Relaxed structures: Ga2AlP3

Films of Ga2AlP3 with (100) faces were cut to different thicknesses. Each has the bulk's composition, and bare surfaces. Indices refer to the conventional cell of the ordered crystal (Imm2). On the cubic axes of the simpler crystal in which Al and Ga aren't told apart, (100) is of the type {110}. The in-plane lattice was held at the bulk's, and all atoms relaxed.

The (100) surface of Ga2AlP3 (Imm2), 3.9 Å film, relaxed in PBEsol (VASP):
12
Lattice="11.5592 0 0 0 5.4444 0 0 0 14.9279" pbc="T T F"
P 0 1.584 6.289
P 3.848 1.572 6.306
P 7.711 1.572 6.306
Ga 1.922 2.511 7.201
Al 5.78 2.5 7.222
Ga 9.637 2.511 7.201
Al 0 5.222 7.706
Ga 3.857 5.233 7.727
Ga 7.702 5.233 7.727
P 1.932 4.294 8.621
P 5.78 4.306 8.639
P 9.628 4.294 8.621

The (100) surface of Ga2AlP3 (Imm2), 5.8 Å film, relaxed in PBEsol (VASP):
18
Lattice="11.5592 0 0 0 5.4444 0 0 0 16.8557" pbc="T T F"
P 3.847 1.346 6.293
P 7.713 1.346 6.293
P 0 1.358 6.301
Ga 1.928 2.517 6.858
Al 5.78 2.52 6.851
Ga 9.631 2.517 6.858
Al 0 0.235 8.428
Ga 3.854 0.238 8.428
Ga 7.706 0.238 8.428
P 1.933 4.275 8.428
P 5.78 4.279 8.428
P 9.627 4.275 8.428
Ga 1.928 2.517 9.998
Al 5.78 2.52 10.004
Ga 9.631 2.517 9.998
P 3.847 1.346 10.562
P 7.713 1.346 10.562
P 0 1.358 10.555

The (100) surface of Ga2AlP3 (Imm2), 7.7 Å film, relaxed in PBEsol (VASP):
24
Lattice="11.5592 0 0 0 5.4444 0 0 0 18.7836" pbc="T T F"
P 3.843 1.339 6.287
P 7.716 1.339 6.287
P 0 1.37 6.277
Al 5.78 2.446 6.963
Ga 1.929 2.467 6.956
Ga 9.63 2.467 6.956
Ga 3.852 0.136 8.319
Ga 7.707 0.136 8.319
Al 0 0.152 8.301
P 1.926 4.217 8.477
P 5.78 4.214 8.48
P 9.633 4.217 8.477
P 0 1.492 10.303
P 3.854 1.495 10.307
P 7.705 1.495 10.307
Ga 1.928 2.858 10.465
Al 5.78 2.874 10.483
Ga 9.631 2.858 10.465
Al 0 5.168 11.82
Ga 3.85 5.189 11.827
Ga 7.709 5.189 11.827
P 1.937 4.061 12.497
P 5.78 4.092 12.506
P 9.623 4.061 12.497
